Relaxed structures: GeBi2S2Te2

In GeBi2S2Te2, every Bi atom was replaced by As or Sb. Each began in the structure of GeBi2S2Te2, and the atoms and the lattice relaxed within its symmetry.

GeBi2S2Te2 (R3m), relaxed in r2SCAN+rVV10 (our DFT code):
{"group": "R3m", "cell": {"a": 4.132, "c": 40.33}, "sites": [["Bi", "3a", 0, 0, 0.573], ["Bi", "3a", 0, 0, 0.9954], ["Ge", "3a", 0, 0, 0.4324], ["S", "3a", 0, 0, 0.2843], ["S", "3a", 0, 0, 0.8725], ["Te", "3a", 0, 0, 0.1346], ["Te", "3a", 0, 0, 0.7078]]}

GeBi2S2Te2 (R3m), relaxed in rVV10 (our DFT code):
{"group": "R3m", "cell": {"a": 4.218, "c": 40.335}, "sites": [["Bi", "3a", 0, 0, 0.0053], ["Bi", "3a", 0, 0, 0.4285], ["Ge", "3a", 0, 0, 0.5654], ["S", "3a", 0, 0, 0.1295], ["S", "3a", 0, 0, 0.7166], ["Te", "3a", 0, 0, 0.2923], ["Te", "3a", 0, 0, 0.8625]]}

GeBi2S2Te2 (R3m), relaxed in LDA (VASP):
{"group": "R3m", "cell": {"a": 4.099, "c": 38.381}, "sites": [["Bi", "3a", 0, 0, 0.571], ["Bi", "3a", 0, 0, 0.9959], ["Ge", "3a", 0, 0, 0.4332], ["S", "3a", 0, 0, 0.2835], ["S", "3a", 0, 0, 0.8683], ["Te", "3a", 0, 0, 0.1372], ["Te", "3a", 0, 0, 0.7109]]}

GeBi2S2Te2 (R3m), relaxed in vdW-DF3-opt1 (Quantum ESPRESSO):
{"group": "R3m", "cell": {"a": 4.138, "c": 39.239}, "sites": [["Bi", "3a", 0, 0, 0.5715], ["Bi", "3a", 0, 0, 0.9955], ["Ge", "3a", 0, 0, 0.4333], ["S", "3a", 0, 0, 0.2836], ["S", "3a", 0, 0, 0.8695], ["Te", "3a", 0, 0, 0.1369], ["Te", "3a", 0, 0, 0.7096]]}

GeBi2S2Te2 (R3m), relaxed in optB88-vdW (CP2K):
{"group": "R3m", "cell": {"a": 4.222, "c": 40.873}, "sites": [["Bi", "3a", 0, 0, 0.0058], ["Bi", "3a", 0, 0, 0.4281], ["Ge", "3a", 0, 0, 0.5643], ["S", "3a", 0, 0, 0.1292], ["S", "3a", 0, 0, 0.7172], ["Te", "3a", 0, 0, 0.2937], ["Te", "3a", 0, 0, 0.8616]]}

GeAs2S2Te2 (R3m), unstable to distortion according to a learned potential, relaxed in r2SCAN+rVV10 (our DFT code):
{"group": "R3m", "cell": {"a": 3.861, "c": 39.266}, "sites": [["As", "3a", 0, 0, 0.5776], ["As", "3a", 0, 0, 0.991], ["Ge", "3a", 0, 0, 0.4309], ["S", "3a", 0, 0, 0.2841], ["S", "3a", 0, 0, 0.8797], ["Te", "3a", 0, 0, 0.1367], ["Te", "3a", 0, 0, 0.7]]}

GeAs2S2Te2 (R3m), unstable to distortion according to a learned potential, relaxed in rVV10 (our DFT code):
{"group": "R3m", "cell": {"a": 3.952, "c": 39.466}, "sites": [["As", "3a", 0, 0, 0.5757], ["As", "3a", 0, 0, 0.9909], ["Ge", "3a", 0, 0, 0.4331], ["S", "3a", 0, 0, 0.2833], ["S", "3a", 0, 0, 0.8774], ["Te", "3a", 0, 0, 0.1393], ["Te", "3a", 0, 0, 0.7002]]}

GeAs2S2Te2 (R3m), unstable to distortion according to a learned potential, relaxed in LDA (VASP):
{"group": "R3m", "cell": {"a": 3.841, "c": 37.15}, "sites": [["As", "3a", 0, 0, 0.5759], ["As", "3a", 0, 0, 0.9913], ["Ge", "3a", 0, 0, 0.4309], ["S", "3a", 0, 0, 0.2836], ["S", "3a", 0, 0, 0.8764], ["Te", "3a", 0, 0, 0.139], ["Te", "3a", 0, 0, 0.7029]]}

GeAs2S2Te2 (R3m), unstable to distortion according to a learned potential, relaxed in vdW-DF3-opt1 (Quantum ESPRESSO):
{"group": "R3m", "cell": {"a": 3.883, "c": 38.091}, "sites": [["As", "3a", 0, 0, 0.5761], ["As", "3a", 0, 0, 0.9914], ["Ge", "3a", 0, 0, 0.4313], ["S", "3a", 0, 0, 0.2836], ["S", "3a", 0, 0, 0.8769], ["Te", "3a", 0, 0, 0.1386], ["Te", "3a", 0, 0, 0.7021]]}

GeSb2S2Te2 (R3m), relaxed in r2SCAN+rVV10 (our DFT code):
{"group": "R3m", "cell": {"a": 4.048, "c": 40.103}, "sites": [["Ge", "3a", 0, 0, 0.4317], ["S", "3a", 0, 0, 0.2843], ["S", "3a", 0, 0, 0.8748], ["Sb", "3a", 0, 0, 0.5747], ["Sb", "3a", 0, 0, 0.9939], ["Te", "3a", 0, 0, 0.135], ["Te", "3a", 0, 0, 0.7057]]}

GeSb2S2Te2 (R3m), relaxed in rVV10 (our DFT code):
{"group": "R3m", "cell": {"a": 4.139, "c": 40.157}, "sites": [["Ge", "3a", 0, 0, 0.5659], ["S", "3a", 0, 0, 0.1274], ["S", "3a", 0, 0, 0.7166], ["Sb", "3a", 0, 0, 0.0065], ["Sb", "3a", 0, 0, 0.4271], ["Te", "3a", 0, 0, 0.2943], ["Te", "3a", 0, 0, 0.8621]]}

GeSb2S2Te2 (R3m), relaxed in LDA (VASP):
{"group": "R3m", "cell": {"a": 4.023, "c": 38.06}, "sites": [["Ge", "3a", 0, 0, 0.5675], ["S", "3a", 0, 0, 0.1292], ["S", "3a", 0, 0, 0.7166], ["Sb", "3a", 0, 0, 0.0058], ["Sb", "3a", 0, 0, 0.4273], ["Te", "3a", 0, 0, 0.2913], ["Te", "3a", 0, 0, 0.8622]]}

GeSb2S2Te2 (R3m), relaxed in vdW-DF3-opt1 (Quantum ESPRESSO):
{"group": "R3m", "cell": {"a": 4.062, "c": 38.939}, "sites": [["Ge", "3a", 0, 0, 0.5671], ["S", "3a", 0, 0, 0.1284], ["S", "3a", 0, 0, 0.7165], ["Sb", "3a", 0, 0, 0.0059], ["Sb", "3a", 0, 0, 0.4271], ["Te", "3a", 0, 0, 0.2925], ["Te", "3a", 0, 0, 0.8625]]}

GeSb2S2Te2 (R3m), relaxed in optB88-vdW (CP2K):
{"group": "R3m", "cell": {"a": 4.145, "c": 40.553}, "sites": [["Ge", "3a", 0, 0, 0.4351], ["S", "3a", 0, 0, 0.2828], ["S", "3a", 0, 0, 0.8725], ["Sb", "3a", 0, 0, 0.5732], ["Sb", "3a", 0, 0, 0.9931], ["Te", "3a", 0, 0, 0.1388], ["Te", "3a", 0, 0, 0.7046]]}
